Relaxed structures from a DFT study of Ir on Si's site in SiO2 (P3221)

They can include metastable forms and reference structures, such as a clean host or a free molecule. Learned potentials proposed many of the starting structures, and made any amorphous part.

A periodic cell (48 O and 24 Si atoms), relaxed in DD-RSH-CAM:
72
Lattice="-4.9196 -8.521 0 -9.8392 0 0 0 0 -10.8317" pbc="T T T"
O -12.007 -6.07 -10.165
O -7.097 -6.072 -10.161
O -4.633 -1.805 -10.167
O -9.572 -1.768 -10.142
O -9.551 -6.794 -9.755
O -4.632 -6.754 -9.732
O -7.106 -2.45 -9.746
O -2.177 -2.516 -9.743
Si -10.952 -6.514 -9.055
Si -3.582 -2.237 -9.052
Si -6.042 -6.493 -9.044
Si -8.511 -2.21 -9.046
O -11.443 -7.846 -8.341
O -6.515 -7.821 -8.313
O -8.978 -3.564 -8.347
O -4.06 -3.567 -8.325
O -10.809 -5.359 -7.97
O -5.919 -5.33 -7.965
O -3.456 -1.071 -7.978
O -8.389 -1.076 -7.935
Si -9.896 -4.271 -7.255
Si -12.385 -8.505 -7.239
Si -5.01 -4.246 -7.244
Si -2.538 -0.004 -7.24
O -13.296 -7.392 -6.561
O -10.829 -3.193 -6.555
O -5.947 -3.145 -6.575
O -8.392 -7.452 -6.529
O -8.977 -4.958 -6.151
O -4.126 -4.932 -6.111
O -6.572 -0.669 -6.113
O -1.636 -0.719 -6.142
Si -13.446 -6.275 -5.433
Si -8.521 -6.303 -5.436
Si -11.004 -2.067 -5.444
Si -6.095 -2.031 -5.445
O -7.114 -6.071 -4.734
O -12.044 -6.006 -4.733
O -9.623 -1.805 -4.704
O -4.699 -1.791 -4.726
O -7.155 -2.52 -4.365
O -2.248 -2.539 -4.378
O -4.648 -6.764 -4.33
O -9.587 -6.732 -4.336
Si -10.993 -6.491 -3.635
Si -6.057 -6.527 -3.635
Si -8.542 -2.267 -3.634
Si -3.629 -2.258 -3.645
O -11.494 -7.843 -2.967
O -6.525 -7.878 -2.942
O -9.003 -3.62 -2.934
O -4.112 -3.595 -2.935
O -10.852 -5.38 -2.503
O -5.933 -5.392 -2.526
O -8.389 -1.129 -2.532
O -3.458 -1.117 -2.547
Si -9.915 -4.294 -1.816
Si -5.005 -4.306 -1.825
Si -7.456 -0.039 -1.849
Si -2.536 -0.033 -1.841
O -13.293 -7.499 -1.095
O -8.371 -7.454 -1.149
O -10.814 -3.191 -1.113
O -5.925 -3.244 -1.085
O -4.051 -4.998 -0.751
O -6.489 -0.733 -0.792
O -8.995 -4.982 -0.713
O -1.635 -0.721 -0.724
Si -13.417 -6.33 -0.02
Si -8.501 -6.328 -0.029
Si -6.041 -2.056 -0.029
Si -10.967 -2.049 -0.015

A periodic cell (1 Ir, 48 O and 23 Si atoms, charge -3), relaxed in HSE06:
72
Lattice="-4.9196 -8.521 0 -9.8392 0 0 0 0 -10.8317" pbc="T T T"
Si -13.331 -6.258 -10.755
Si -10.938 -1.97 -10.766
Si -8.661 -6.312 -10.69
Si -6.241 -1.938 -10.608
O -7.186 -6.024 -10.116
O -9.514 -1.77 -10.09
O -4.651 -1.827 -10.13
O -11.962 -5.99 -9.982
O -7.231 -2.98 -9.768
O -4.687 -6.604 -9.731
O -2.165 -2.445 -9.661
O -6.735 -0.601 -9.626
O -9.608 -6.782 -9.494
Si -6.091 -6.406 -9.004
Si -8.547 -2.509 -8.955
Si -3.617 -2.215 -9.001
Si -11.096 -6.7 -8.727
O -9.319 -3.916 -8.604
O -6.52 -7.805 -8.322
O -4.027 -3.586 -8.261
Ir -12.153 -8.49 -7.922
O -6.028 -5.253 -7.882
O -3.501 -1.04 -7.89
O -11.008 -5.515 -7.595
O -8.431 -1.733 -7.598
Si -7.489 -8.447 -7.213
Si -10.053 -4.298 -7.238
Si -5.05 -4.181 -7.162
O -13.446 -7.427 -6.682
O -8.377 -7.281 -6.554
O -10.986 -3.125 -6.631
O -5.907 -2.982 -6.545
O -9.005 -4.771 -6.075
O -6.457 -0.342 -6.108
O -4.225 -4.912 -6.004
O -1.7 -0.609 -6.045
Si -13.489 -6.375 -5.537
Si -1.237 -2.034 -5.462
Si -6.114 -1.753 -5.497
Si -8.517 -6.154 -5.414
O -12.087 -5.978 -4.8
O -7.1 -5.923 -4.685
O -9.683 -1.876 -4.726
O -4.704 -1.6 -4.678
O -2.3 -2.518 -4.351
O -7.14 -2.325 -4.354
O -4.662 -6.814 -4.304
O -9.568 -6.655 -4.304
Si -11.035 -6.399 -3.685
Si -6.046 -6.473 -3.581
Si -8.554 -2.154 -3.637
Si -3.691 -2.2 -3.601
O -6.652 -7.805 -2.895
O -11.49 -7.725 -2.924
O -4.202 -3.559 -2.938
O -8.892 -3.504 -2.801
O -8.597 -0.882 -2.651
O -10.903 -5.19 -2.617
O -5.9 -5.401 -2.397
O -3.458 -1.131 -2.416
Si -7.484 -0.009 -1.865
Si -9.948 -4.198 -1.791
Si -7.516 -8.497 -1.723
Si -4.999 -4.24 -1.699
O -10.877 -3.067 -1.124
O -6.523 -1.01 -1.126
O -13.224 -7.485 -0.964
O -8.514 -7.466 -0.999
O -5.893 -3.267 -0.875
O -3.872 -4.945 -0.77
O -9.169 -5.003 -0.649
O -1.599 -0.588 -0.612

A periodic cell (1 Ir, 48 O and 23 Si atoms, charge -3), relaxed in DD-RSH-CAM:
72
Lattice="-4.9196 -8.521 0 -9.8392 0 0 0 0 -10.8317" pbc="T T T"
Si -13.361 -6.287 -10.776
Si -10.958 -2.009 -10.775
Si -8.662 -6.322 -10.698
Si -6.264 -1.939 -10.602
O -7.241 -6.019 -10.051
O -4.705 -1.843 -10.077
O -12.044 -6.002 -9.959
O -9.584 -1.795 -10.045
O -4.744 -6.589 -9.798
O -7.299 -2.958 -9.833
O -2.224 -2.444 -9.721
O -9.675 -6.742 -9.562
O -6.759 -0.624 -9.65
Si -6.093 -6.362 -9.009
Si -8.57 -2.512 -8.972
Si -3.624 -2.18 -9.005
Si -11.122 -6.684 -8.761
O -9.312 -3.899 -8.568
O -6.493 -7.713 -8.263
O -3.993 -3.498 -8.191
O -3.438 -0.972 -7.97
Ir -12.153 -8.51 -7.935
O -5.953 -5.186 -7.946
O -10.99 -5.514 -7.645
O -8.397 -1.744 -7.638
Si -7.443 -8.441 -7.22
Si -10.038 -4.334 -7.232
Si -5.007 -4.165 -7.155
O -13.381 -7.448 -6.626
O -10.923 -3.182 -6.566
O -8.326 -7.341 -6.488
O -5.873 -3.028 -6.479
O -6.4 -0.406 -6.167
O -8.997 -4.858 -6.116
O -4.195 -4.95 -6.05
O -1.664 -0.679 -6.122
Si -13.503 -6.387 -5.523
Si -1.247 -2.061 -5.458
Si -6.126 -1.779 -5.496
Si -8.54 -6.202 -5.4
O -12.152 -6.018 -4.716
O -7.178 -5.94 -4.618
O -9.758 -1.879 -4.642
O -4.78 -1.616 -4.612
O -4.738 -6.78 -4.354
O -9.637 -6.669 -4.35
O -2.375 -2.49 -4.417
O -7.214 -2.303 -4.419
Si -11.048 -6.392 -3.66
Si -6.066 -6.43 -3.572
Si -3.705 -2.165 -3.599
Si -8.569 -2.118 -3.634
O -4.166 -3.485 -2.868
O -11.458 -7.669 -2.821
O -6.615 -7.729 -2.821
O -8.88 -3.433 -2.763
O -10.838 -5.148 -2.673
O -8.533 -0.835 -2.694
O -5.872 -5.319 -2.458
O -3.412 -1.062 -2.484
Si -9.906 -4.197 -1.803
Si -7.458 -0.013 -1.84
Si -7.479 -8.489 -1.722
Si -4.973 -4.223 -1.692
O -10.835 -3.13 -1.078
O -6.546 -1.055 -1.128
O -13.205 -7.534 -0.925
O -8.45 -7.503 -0.938
O -3.873 -5.013 -0.83
O -5.826 -3.286 -0.816
O -9.134 -5.059 -0.72
O -1.584 -0.66 -0.668

A periodic cell (1 Ir, 48 O and 23 Si atoms, charge -2, atomic moments summing to 0.9 μB), relaxed in r2SCAN:
72
Lattice="-4.9196 -8.521 0 -9.8392 0 0 0 0 -10.8317" pbc="T T T"
Si -13.419 -6.296 -10.734
Si -6.113 -1.974 -10.732
O -9.487 -2.206 -10.541
O -7.037 -5.931 -10.268
O -4.614 -1.745 -10.178
O -11.94 -6.155 -10.128
O -2.163 -2.557 -9.755
O -9.415 -6.728 -9.709
O -4.623 -6.588 -9.551
O -7.117 -2.415 -9.563
Si -8.665 -2.099 -9.124
Si -10.879 -6.734 -9.006
Si -6.114 -6.384 -9.007
Si -3.59 -2.26 -9.044
O -11.12 -8.246 -8.583
O -9.019 -0.651 -8.593
O -6.634 -7.763 -8.371
O -4.106 -3.622 -8.357
O -9.114 -3.437 -8.276
O -10.797 -5.531 -7.892
O -6.152 -5.201 -7.903
O -3.449 -1.127 -7.919
Si -7.472 -8.515 -7.22
Si -9.992 -4.298 -7.236
Si -5.096 -4.187 -7.195
Ir -7.6 -0.102 -7.195
O -8.377 -7.39 -6.521
O -11.048 -3.293 -6.515
O -5.881 -2.948 -6.536
O -13.938 -7.775 -6.075
O -4.211 -5.036 -6.144
O -9.007 -4.886 -6.081
O -1.7 -0.733 -6.066
O -6.15 -0.215 -5.735
Si -3.743 -6.398 -5.365
Si -8.507 -6.255 -5.396
Si -11.009 -2.105 -5.42
Si -5.957 -1.758 -5.397
O -12.04 -6.123 -4.916
O -9.515 -1.879 -4.879
O -7.073 -5.977 -4.69
O -4.473 -1.836 -4.725
O -9.523 -6.757 -4.253
O -7.008 -2.371 -4.272
O -2.076 -2.564 -4.152
O -4.568 -6.438 -3.954
Si -11.04 -6.566 -3.739
Si -8.493 -2.224 -3.683
Si -6.09 -6.431 -3.49
Si -3.55 -2.326 -3.532
O -6.544 -7.895 -2.964
O -9.003 -3.596 -2.987
O -11.555 -7.843 -2.905
O -4.167 -3.653 -2.862
O -10.964 -5.358 -2.657
O -8.538 -1.067 -2.546
O -3.479 -1.177 -2.391
O -6.137 -5.366 -2.272
Si -10.044 -4.259 -1.94
Si -12.506 -8.518 -1.798
Si -2.545 -0.013 -1.798
Si -5.083 -4.279 -1.686
O -11.115 -3.184 -1.359
O -8.393 -7.371 -1.199
O -13.453 -7.451 -1.041
O -6.006 -3.165 -0.997
O -9.144 -4.915 -0.766
O -6.62 -0.676 -0.705
O -4.057 -4.923 -0.617
O -1.609 -0.652 -0.644
Si -8.497 -6.214 -0.071
Si -11.016 -2.13 -0.134

A periodic cell (1 Ir, 48 O and 23 Si atoms, charge -3), relaxed in r2SCAN:
72
Lattice="-4.9196 -8.521 0 -9.8392 0 0 0 0 -10.8317" pbc="T T T"
Si -13.321 -6.256 -10.75
Si -10.931 -1.962 -10.77
Si -8.655 -6.302 -10.689
Si -6.229 -1.943 -10.621
O -7.171 -6.022 -10.125
O -9.493 -1.773 -10.107
O -4.634 -1.832 -10.146
O -11.942 -5.987 -9.99
O -4.672 -6.604 -9.716
O -7.207 -2.973 -9.743
O -2.148 -2.444 -9.651
O -6.712 -0.585 -9.648
O -9.589 -6.78 -9.481
Si -6.087 -6.415 -9
Si -8.543 -2.511 -8.95
Si -3.611 -2.226 -9.002
Si -11.084 -6.695 -8.722
O -9.321 -3.921 -8.611
O -6.531 -7.82 -8.332
O -4.036 -3.606 -8.278
Ir -12.138 -8.488 -7.926
O -6.039 -5.266 -7.865
O -3.509 -1.058 -7.875
O -11.015 -5.509 -7.589
O -8.455 -1.738 -7.582
Si -7.501 -8.449 -7.21
Si -10.061 -4.287 -7.236
Si -5.062 -4.177 -7.162
O -13.477 -7.403 -6.71
O -8.386 -7.269 -6.562
O -11.002 -3.11 -6.64
O -5.911 -2.956 -6.566
O -9.01 -4.753 -6.066
O -6.475 -0.313 -6.069
O -4.239 -4.891 -5.985
O -1.713 -0.596 -6.027
Si -13.49 -6.362 -5.542
Si -1.235 -2.026 -5.457
Si -6.11 -1.744 -5.493
Si -8.514 -6.144 -5.414
O -12.076 -5.969 -4.82
O -7.086 -5.922 -4.695
O -9.666 -1.877 -4.743
O -4.686 -1.603 -4.689
O -4.647 -6.816 -4.295
O -9.559 -6.651 -4.298
O -2.281 -2.521 -4.327
O -7.122 -2.33 -4.34
Si -11.038 -6.406 -3.693
Si -6.044 -6.488 -3.582
Si -8.552 -2.166 -3.64
Si -3.688 -2.212 -3.596
O -11.51 -7.741 -2.952
O -6.666 -7.825 -2.913
O -4.214 -3.577 -2.947
O -8.898 -3.526 -2.817
O -10.917 -5.209 -2.603
O -8.613 -0.902 -2.639
O -5.904 -5.429 -2.38
O -3.471 -1.151 -2.396
Si -7.492 -0.015 -1.872
Si -9.958 -4.201 -1.793
Si -7.528 -8.5 -1.723
Si -5.006 -4.253 -1.698
O -10.884 -3.053 -1.141
O -6.516 -1.009 -1.137
O -13.222 -7.481 -0.969
O -8.523 -7.453 -1.009
O -5.91 -3.274 -0.882
O -3.872 -4.934 -0.755
O -9.174 -4.986 -0.635
O -1.604 -0.573 -0.602

A periodic cell (1 Ir, 48 O and 23 Si atoms, charge -2, atomic moments summing to 0.9 μB), relaxed in r2SCAN:
72
Lattice="-4.9196 -8.521 0 -9.8392 0 0 0 0 -10.8317" pbc="T T T"
Si -13.41 -6.297 -10.757
Si -6.119 -1.966 -10.713
O -9.492 -2.076 -10.483
O -6.994 -5.953 -10.299
O -11.924 -6.155 -10.171
O -4.603 -1.776 -10.194
O -9.382 -6.678 -9.719
O -2.152 -2.543 -9.741
O -4.599 -6.622 -9.562
O -7.121 -2.4 -9.534
Si -8.659 -2.099 -9.076
Si -10.863 -6.752 -9.049
Si -6.096 -6.41 -9.024
Si -3.591 -2.272 -9.043
O -11.04 -8.297 -8.712
O -6.626 -7.785 -8.378
O -4.092 -3.641 -8.358
O -9.005 -0.703 -8.399
O -9.13 -3.444 -8.272
O -10.795 -5.552 -7.92
O -6.147 -5.223 -7.926
O -3.464 -1.135 -7.919
Ir -12.503 -8.427 -7.258
Si -10.015 -4.317 -7.244
Si -5.077 -4.234 -7.204
Si -2.561 -0.004 -7.225
O -8.382 -7.395 -6.527
O -11.083 -3.318 -6.533
O -5.868 -2.999 -6.534
O -4.208 -5.115 -6.176
O -9.028 -4.896 -6.085
O -1.715 -0.751 -6.075
O -13.913 -7.898 -5.845
O -6.212 -0.279 -5.829
Si -8.514 -6.26 -5.4
Si -11.034 -2.13 -5.433
Si -5.955 -1.794 -5.422
Si -3.743 -6.444 -5.323
O -12.037 -6.106 -4.881
O -9.537 -1.944 -4.896
O -7.081 -5.974 -4.699
O -4.487 -1.793 -4.731
O -9.533 -6.768 -4.259
O -7.015 -2.374 -4.302
O -2.109 -2.574 -4.162
O -4.573 -6.353 -3.91
Si -11.034 -6.543 -3.708
Si -8.498 -2.226 -3.707
Si -6.102 -6.407 -3.484
Si -3.575 -2.306 -3.533
O -6.543 -7.88 -2.97
O -8.975 -3.597 -2.986
O -11.542 -7.838 -2.9
O -4.218 -3.614 -2.853
O -10.935 -5.346 -2.617
O -8.537 -1.065 -2.574
O -3.487 -1.154 -2.401
O -6.181 -5.347 -2.259
Si -10.008 -4.237 -1.925
Si -7.475 -8.51 -1.809
Si -7.588 -0.004 -1.812
Si -5.116 -4.269 -1.677
O -11.059 -3.149 -1.337
O -8.405 -7.34 -1.222
O -13.459 -7.46 -1.057
O -6.043 -3.175 -0.962
O -9.094 -4.863 -0.748
O -6.634 -0.688 -0.711
O -4.069 -4.927 -0.634
O -1.634 -0.623 -0.642
Si -8.468 -6.189 -0.086
Si -11.015 -2.086 -0.116
